LiGaSnSe4 (Ama2)

LiGaSnSe4 was modelled from CuGaSnSe4 (I-4) by replacing Cu by Li, then rearranging the Li and Ga atoms into a pattern of space group Ama2.

Method
We optimised the atoms and lattice with plane-wave HSE06 in VASP, keeping the symmetry. For comparison we relaxed it with r2SCAN (VASP) and the machine-learned potential PET-OMAD-S.

Computing times, on virtual CPUs of a shared AMD EPYC server
Method | k-points | One run
HSE06 (VASP) | 3×3×2 | 7.5 min on 16 CPUs
r2SCAN (VASP) | 4×4×3 | 3.6 min on 8 CPUs
r2SCANh (VASP) | 2×2×2 | 3.1 min on 16 CPUs
PET-OMAD-S | n/a | under 1 s on 1 CPU
One run is the wall time to compute the 14-atom cell from scratch, at fixed geometry with those k-points, plus any analysis of its bands, orbitals and charges, which differs between methods. Semilocal runs correct the energies, forces and stresses of HSE06 (VASP) for a coarse k-mesh, and a single run's time leaves them out.

The HSE06 k-mesh is coarse, which can put its gap about 0.05 eV off.

Structure
data_LiGaSnSe4
_symmetry_space_group_name_H-M 'Ama2'
_symmetry_Int_Tables_number 40
_cell_length_a 8.051
_cell_length_b 8.288
_cell_length_c 11.161
_cell_angle_alpha 90
_cell_angle_beta 90
_cell_angle_gamma 90
loop_
_atom_site_label
_atom_site_fract_x
_atom_site_fract_y
_atom_site_fract_z
Li1 0 0 0.0012
Ga1 0 0 0.4952
Se1 0.009 0.2404 0.3773
Se2 0.25 0.0067 0.632
Se3 0.25 0.0303 0.1203
Sn1 0.75 0.208 0.2466

Properties
Property | HSE06 | r2SCAN | PET-OMAD-S
Band gap (eV) | 1.23 | 0.73 | n/a
Formation energy (eV/atom) | −0.690 | −0.706 | −0.564
Volume per atom (Å³) | 26.60 | 26.38 | 25.34
Bulk modulus (GPa) | n/a | n/a | 24

In HSE06 the valence edge is mainly Se p; the conduction edge is mainly Ga s, Se p and Se s. Local-orbital LDA in the program GPAW disagrees on the band gap, giving 0.10 eV. PBEsol in the program GPAW disagrees on the band gap, giving 0.28 eV.

Stability
At 0 K, PET-OMAD-S finds no imaginary vibration in a supercell of 56 atoms. In HSE06 another ordering, of space group C2, lies 70 meV/atom lower.